Relaxed structures: Ti2TaCo7Pt2

In Ti2TaCo7Pt2, one Co atom in 14 (next to 8 Co, 2 Ta and 2 Ti) was replaced by Cu or Rh. All runs used one cell of 24 atoms, in which the atoms and the lattice relaxed.

Ti2TaCo7Pt2 (P2/m), relaxed in r2SCAN:
{"group": "P2/m", "cell": {"a": 5.204, "b": 3.626, "c": 8.181, "beta": 108.54}, "sites": [["Co", "1d", 0.5, 0, 0], ["Co", "2m", 0.1611, 0, 0.3222], ["Co", "2n", 0.1715, 0.5, 0.8391], ["Co", "2n", 0.3324, 0.5, 0.1609], ["Pt", "1f", 0, 0.5, 0.5], ["Pt", "1h", 0.5, 0.5, 0.5], ["Ta", "1a", 0, 0, 0], ["Ti", "2m", 0.3432, 0, 0.6865]]}

Ti2TaCo7Pt2 (started in P2/m), relaxed in PBEsol (doubtful: it relaxed to a cell whose proportions differ from the given one's by over 8%):
{"group": "Cmmm", "cell": {"a": 5.182, "b": 15.438, "c": 3.613}, "sites": [["Co", "2b", 0, 0.5, 0], ["Co", "4i", 0, 0.1617, 0], ["Co", "8q", 0.2476, 0.4194, 0.5], ["Pt", "4f", 0.25, 0.25, 0.5], ["Ta", "2a", 0, 0, 0], ["Ti", "4i", 0, 0.3431, 0]]}

Cu substituting for Co (next to 8 Co, 2 Ta and 2 Ti) in Ti2TaCo7Pt2 (P2/m), 1 in 14, spin-polarized, relaxed in r2SCAN:
{"group": "C2/m", "cell": {"a": 10.548, "b": 7.223, "c": 8.318, "beta": 108.65}, "sites": [["Co", "2b", 0, 0.5, 0], ["Co", "4i", 0.1691, 0, 0.6776], ["Co", "4i", 0.1714, 0.5, 0.6812], ["Co", "8j", 0.0833, 0.2458, 0.8388], ["Co", "8j", 0.1643, 0.246, 0.1615], ["Cu", "2a", 0, 0, 0], ["Pt", "4f", 0.25, 0.25, 0.5], ["Pt", "4h", 0, 0.2558, 0.5], ["Ta", "4i", 0.2431, 0.5, 0.0006], ["Ti", "4i", 0.0783, 0.5, 0.3083], ["Ti", "4i", 0.0795, 0, 0.3253]]}

Cu substituting for Co (next to 8 Co, 2 Ta and 2 Ti) in Ti2TaCo7Pt2 (P2/m), 1 in 14, spin-polarized, relaxed in PBEsol (doubtful: it relaxed to a cell whose proportions differ from the given one's by over 8%):
{"group": "C2/m", "cell": {"a": 10.439, "b": 7.204, "c": 8.206, "beta": 108.57}, "sites": [["Co", "2b", 0, 0.5, 0], ["Co", "4i", 0.169, 0, 0.6777], ["Co", "4i", 0.1702, 0.5, 0.6789], ["Co", "8j", 0.0837, 0.249, 0.8384], ["Co", "8j", 0.1645, 0.2489, 0.1617], ["Cu", "2a", 0, 0, 0], ["Pt", "4f", 0.25, 0.25, 0.5], ["Pt", "4h", 0, 0.2526, 0.5], ["Ta", "4i", 0.2451, 0.5, 0], ["Ti", "4i", 0.0786, 0.5, 0.3119], ["Ti", "4i", 0.0802, 0, 0.3239]]}

Rh substituting for Co (next to 8 Co, 2 Ta and 2 Ti) in Ti2TaCo7Pt2 (P2/m), 1 in 14, relaxed in r2SCAN:
{"group": "C2/m", "cell": {"a": 10.458, "b": 7.288, "c": 8.215, "beta": 108.56}, "sites": [["Co", "2b", 0, 0.5, 0], ["Co", "4i", 0.1684, 0, 0.6768], ["Co", "4i", 0.1702, 0.5, 0.6774], ["Co", "8j", 0.0849, 0.2531, 0.8369], ["Co", "8j", 0.1665, 0.253, 0.1631], ["Pt", "4f", 0.25, 0.25, 0.5], ["Pt", "4h", 0, 0.2518, 0.5], ["Rh", "2a", 0, 0, 0], ["Ta", "4i", 0.2466, 0.5, 0.9999], ["Ti", "4i", 0.0788, 0.5, 0.3133], ["Ti", "4i", 0.0796, 0, 0.321]]}

Rh substituting for Co (next to 8 Co, 2 Ta and 2 Ti) in Ti2TaCo7Pt2 (P2/m), 1 in 14, relaxed in PBEsol (doubtful: it relaxed to a cell whose proportions differ from the given one's by over 8%):
{"group": "C2/m", "cell": {"a": 10.411, "b": 7.261, "c": 8.175, "beta": 108.57}, "sites": [["Co", "2b", 0, 0.5, 0], ["Co", "4i", 0.1681, 0, 0.6756], ["Co", "4i", 0.1699, 0.5, 0.6762], ["Co", "8j", 0.0846, 0.2527, 0.8365], ["Co", "8j", 0.1664, 0.2527, 0.1635], ["Pt", "4f", 0.25, 0.25, 0.5], ["Pt", "4h", 0, 0.2519, 0.5], ["Rh", "2a", 0, 0, 0], ["Ta", "4i", 0.2465, 0.5, 0.9999], ["Ti", "4i", 0.0789, 0.5, 0.3135], ["Ti", "4i", 0.0797, 0, 0.3213]]}
